Computed properties of Fe6RuGe (P4/mmm)

Fe6RuGe was built from Fe6CoGe (P4/mmm) by replacing Co by Ru.

PBEsol: plane-wave DFT (GPAW), gave the structure
PET-OMat-S: machine-learned potential, relaxed for itself
r2SCAN: meta-GGA DFT (VASP), at the PBEsol geometry

Computing times, on virtual CPUs of a shared Intel Xeon server
Method | k-points | One run
PBEsol (GPAW) | 9×9×6 | 2.6 min on 8 CPUs
r2SCAN (VASP) | 9×9×6 | not given
PET-OMat-S | n/a | under 1 s on 1 CPU
One run is the wall time to compute the 8-atom cell from scratch, at fixed geometry with those k-points, plus any analysis of its bands, orbitals and charges, which differs between methods.

The density of states is a broadened average over interpolated bands, and can be 20% or more from the value at the Fermi level itself. Bulk Fe6RuGe was computed with parallel spins. At its relaxed geometry under PBEsol, one antiparallel start ends about 215 meV per magnetic atom higher, and no other order was tried.

data_Fe6RuGe
_symmetry_space_group_name_H-M 'P4/mmm'
_symmetry_Int_Tables_number 123
_cell_length_a 4.033
_cell_length_b 4.033
_cell_length_c 5.724
_cell_angle_alpha 90
_cell_angle_beta 90
_cell_angle_gamma 90
loop_
_atom_site_label
_atom_site_fract_x
_atom_site_fract_y
_atom_site_fract_z
Fe1 0 0 0
Fe2 0.5 0.5 0.5
Fe3 0 0.5 0.2495
Ru1 0 0 0.5
Ge1 0.5 0.5 0

Property | PBEsol | PET-OMat-S | r2SCAN
Formation energy (eV/atom) | 0.001 | 0.016 | n/a
Spin moment per atom (μB) | 1.63 | n/a | 2.04
Volume per atom (Å³) | 11.63 | 12.02 | n/a
Bulk modulus (GPa) | n/a | 127 | n/a
Density of states at E_F (states/eV per atom) | 1.01 | n/a | 0.70

It has no band gap in PBEsol, and the states at the Fermi level are mainly Fe d.

At 0 K, PET-OMat-S finds no imaginary vibration in a supercell of 64 atoms.